Li2Sr2PAs (Pmm2)

Li2Sr2PAs was derived from Li2Ba2PAs (Pmm2; itself made from LiBaAs by substitution) by replacing Ba by Sr.

VASP relaxed the cell in PBE, with PBE PAW potentials (Li_sv, P, As, Sr_sv), a 520 eV cutoff, Gaussian smearing of 0.02 eV. A copy was also relaxed with the machine-learned potential PET-MAD-S 1.6.

Computing times, on virtual CPUs of a shared server
Method | k-points | One run
PBE (VASP) | 6×6×3 | 66 s on 1 CPU
PET-MAD-S 1.6 | n/a | under 1 s on 1 CPU
One run is the wall time to compute the 6-atom cell from scratch, at fixed geometry with those k-points, plus any analysis of its bands, orbitals and charges, which differs between methods.

The formation energy's elemental references include orthorhombic P.

Property | Method and value
Band gap (eV) | PBE gives 0.67
Formation energy (eV/atom) | PBE gives −0.932, PET-MAD-S 1.6 gives −1.095
Volume per atom (Å³) | PBE gives 23.53, PET-MAD-S 1.6 gives 23.31
Bulk modulus (GPa) | PBE gives 40, PET-MAD-S 1.6 gives 42
Harmonic-mean hole mass (m_e) | PBE gives 0.55
Shear modulus (GPa) | PBE gives 28, PET-MAD-S 1.6 gives 27
Debye temperature from elasticity (K) | PBE gives 327, PET-MAD-S 1.6 gives 321
Highest TO phonon at Γ (cm⁻¹) | PBE gives 410, PET-MAD-S 1.6 gives 404

In PBE the gap is nearly direct; the valence edge is mainly As p and P p; the conduction edge is mainly Sr d and Sr p.

At 0 K, PBE finds no imaginary vibration at the zone centre.

data_Li2Sr2PAs
_symmetry_space_group_name_H-M 'Pmm2'
_symmetry_Int_Tables_number 25
_cell_length_a 4.307
_cell_length_b 4.351
_cell_length_c 7.534
_cell_angle_alpha 90
_cell_angle_beta 90
_cell_angle_gamma 90
loop_
_atom_site_label
_atom_site_fract_x
_atom_site_fract_y
_atom_site_fract_z
Li1 0.5 0.5 0.3277
Li2 0.5 0 0.8391
P1 0.5 0 0.1671
As1 0.5 0.5 0.6664
Sr1 0 0.5 0.0031
Sr2 0 0 0.4966